Relaxed structures: AgBO2

In AgBO2, a fraction x of the Ag atoms was replaced by Cu. Every composition used one cell of 8 atoms with 2 of these sites, and the atoms and the lattice relaxed.

AgBO2 (C2/c), relaxed in vdW-DF3-opt2 (Quantum ESPRESSO):
{"group": "C2/c", "cell": {"a": 6.242, "b": 8.241, "c": 4.064, "beta": 110.41}, "sites": [["Ag", "4e", 0, 0.123, 0.75], ["B", "4e", 0, 0.4978, 0.25], ["O", "8f", 0.1295, 0.406, 0.0678]]}

CuAgB2O4 (C2), relaxed in rVV10 (our DFT code):
{"group": "C2", "cell": {"a": 6.017, "b": 8.238, "c": 4.101, "beta": 111.06}, "sites": [["Ag", "2a", 0, 0.881, 0], ["B", "2a", 0, 0.5005, 0], ["B", "2b", 0, 0.5038, 0.5], ["Cu", "2b", 0, 0.1078, 0.5], ["O", "4c", 0.1249, 0.4082, 0.8149], ["O", "4c", 0.1471, 0.5952, 0.3267]]}

CuAgB2O4 (C2), relaxed in r2SCAN+D3(BJ) (our DFT code):
{"group": "C2", "cell": {"a": 5.982, "b": 7.98, "c": 4.033, "beta": 111.44}, "sites": [["Ag", "2a", 0, 0.8856, 0], ["B", "2a", 0, 0.4992, 0], ["B", "2b", 0, 0.5026, 0.5], ["Cu", "2b", 0, 0.1135, 0.5], ["O", "4c", 0.1257, 0.404, 0.817], ["O", "4c", 0.147, 0.5955, 0.3288]]}

CuAgB2O4 (C2), relaxed in vdW-DF3-opt2 (Quantum ESPRESSO):
{"group": "C2", "cell": {"a": 5.975, "b": 8.136, "c": 4.075, "beta": 111.24}, "sites": [["Ag", "2a", 0, 0.8839, 0], ["B", "2a", 0, 0.5004, 0], ["B", "2b", 0, 0.5035, 0.5], ["Cu", "2b", 0, 0.1083, 0.5], ["O", "4c", 0.126, 0.4066, 0.816], ["O", "4c", 0.1476, 0.5953, 0.3276]]}

CuAgB2O4 (C2), relaxed in r2SCAN+rVV10 (our DFT code):
{"group": "C2", "cell": {"a": 5.987, "b": 7.946, "c": 4.034, "beta": 111.51}, "sites": [["Ag", "2a", 0, 0.8861, 0], ["B", "2a", 0, 0.499, 0], ["B", "2b", 0, 0.5025, 0.5], ["Cu", "2b", 0, 0.1145, 0.5], ["O", "4c", 0.1257, 0.4032, 0.8173], ["O", "4c", 0.147, 0.5957, 0.329]]}

CuBO2 (C2/c), relaxed in HSE06+D3 (VASP):
{"group": "C2/c", "cell": {"a": 5.714, "b": 8.155, "c": 4.04, "beta": 112.05}, "sites": [["B", "4e", 0, 0.499, 0.25], ["Cu", "4e", 0, 0.1103, 0.75], ["O", "8f", 0.1437, 0.4074, 0.0758]]}

CuBO2 (C2/c), relaxed in rVV10 (our DFT code):
{"group": "C2/c", "cell": {"a": 5.777, "b": 8.096, "c": 4.101, "beta": 112.03}, "sites": [["B", "4e", 0, 0.4989, 0.25], ["Cu", "4e", 0, 0.1038, 0.75], ["O", "8f", 0.1437, 0.4058, 0.0755]]}

CuBO2 (C2/c), relaxed in r2SCAN+D3(BJ) (our DFT code):
{"group": "C2/c", "cell": {"a": 5.727, "b": 7.878, "c": 4.033, "beta": 112.37}, "sites": [["B", "4e", 0, 0.4989, 0.25], ["Cu", "4e", 0, 0.1046, 0.75], ["O", "8f", 0.1443, 0.404, 0.0775]]}

CuBO2 (C2/c), relaxed in r2SCAN+rVV10 (our DFT code):
{"group": "C2/c", "cell": {"a": 5.731, "b": 7.854, "c": 4.035, "beta": 112.42}, "sites": [["B", "4e", 0, 0.4988, 0.25], ["Cu", "4e", 0, 0.1051, 0.75], ["O", "8f", 0.1443, 0.4036, 0.0777]]}
